Magnetic moments of Co2Te3O8 (C2/c)

The starting structure is Materials Project mp-18855.

Method
VASP relaxed the atoms and the lattice in PBE+U, with PBE PAW potentials (O, Co, Te), a 520 eV cutoff, Gaussian smearing of 0.05 eV, U = 3.32 eV on Co d and 5×5×2 k-points along the computed cell's own vectors. r2SCAN was run once at that geometry, with no U, from the same starting spins. The spins are collinear and spin–orbit coupling is left out, so no moment has an orbital part. An atom's moment is the part within a sphere round it, so the atoms' moments needn't add up to the cell's. In a test, such moments on V to Ni lay typically 0.2 to 0.4 μB from measured ordered moments. In a test, a search of spin orders like the one below ended with antiparallel spins for three in four known antiferromagnets, and with parallel ones for seven in eight ferromagnets.

Computing times, on virtual CPUs of a shared Intel Xeon server
Method | k-points | Work | Runs | Total CPU time
PBE+U (VASP) | 5×5×2 | 1 cell of 26 atoms, relaxed | 6 | 8.4 h
r2SCAN (VASP) | 5×5×2 | 1 cell of 26 atoms, fixed geometry | 1 | 2.7 h
A total includes any relaxation, mostly from another method's geometry, and further runs for band edges, spin states, other properties or references, whose cells and meshes can differ.

The PBE+U formation energy is against the pure elements, each relaxed by the same method but with no U on Co. It includes the fitted corrections of Wang et al. (2021) that the Materials Project uses: −0.687 eV for each O and −1.638 eV for each Co. In a test on known compounds, such values lay typically 0.05 eV per atom from measured enthalpies, and over 0.18 in one case of ten. It doesn't show whether the crystal is stable against other compounds.

Structure
The crystal is monoclinic (C2/c). Its 26-atom cell in POSCAR format:
Co2Te3O8
1.0
6.4385 -2.6417 0
6.4385 2.6417 0
-1.8186 0 11.5921
O Co Te
16 4 6
Direct
0.7289 0.7447 0.4705
0.2553 0.2711 0.0295
0.2711 0.2553 0.5295
0.7447 0.7289 0.9705
0.4361 0.168 0.3079
0.832 0.5639 0.1921
0.5639 0.832 0.6921
0.168 0.4361 0.8079
0.0124 0.7597 0.3618
0.2403 0.9876 0.1382
0.9908 0.8485 0.6431
0.1515 0.0092 0.8569
0.0092 0.1515 0.3569
0.8485 0.9908 0.1431
0.7597 0.0124 0.8618
0.9876 0.2403 0.6382
0.9658 0.5746 0.649
0.4254 0.0342 0.851
0.0342 0.4254 0.351
0.5746 0.9658 0.149
0.152 0.848 0.25
0.848 0.152 0.75
0.053 0.6735 0.9446
0.3265 0.947 0.5554
0.947 0.3265 0.0554
0.6735 0.053 0.4446

Spin moments in μB, in the same order of atoms:
PBE+U: 0.00 0.00 0.00 0.00 0.00 0.00 0.00 0.00 −0.02 0.02 0.03 −0.03 −0.03 0.03 −0.02 0.02 2.72 −2.72 −2.72 2.72 0.00 0.00 0.00 0.00 0.00 0.00
r2SCAN: 0.00 0.00 0.00 0.00 0.00 0.00 0.00 0.00 −0.03 0.03 0.04 −0.04 −0.04 0.04 −0.03 0.03 2.68 −2.68 −2.68 2.68 0.00 0.00 0.00 0.00 0.00 0.00

Results
Property | Method and value
Net spin moment of the 26-atom cell | PBE+U gives 0.00 μB, r2SCAN gives 0.00 μB
Formation energy | PBE+U gives −1.489 eV/atom
Volume | PBE+U gives 15.17 Å³ per atom

In PBE+U the state given has antiparallel spins that cancel, and a gap at the computed k-points. Its spins started with sizes of 4 μB on Co. The crystal was first relaxed from a start with parallel spins, and two other patterns of signs were then tried at that geometry. The lower lay 16 meV per atom of Co below the first state, so it was relaxed in its turn and is the one given. The first had parallel spins, with a net moment of 12.00 μB for this cell. An order that wasn't tried may lie lower. The relaxation kept the symmetry of the atoms and their starting spins. Any distortions of under 0.02 Å were then averaged out.

Experiment
The measured formation enthalpy is −1.207 eV/atom at 298 K (Majzlan et al., 2022; it is an enthalpy at finite temperature), while PBE+U gives −1.489 eV/atom.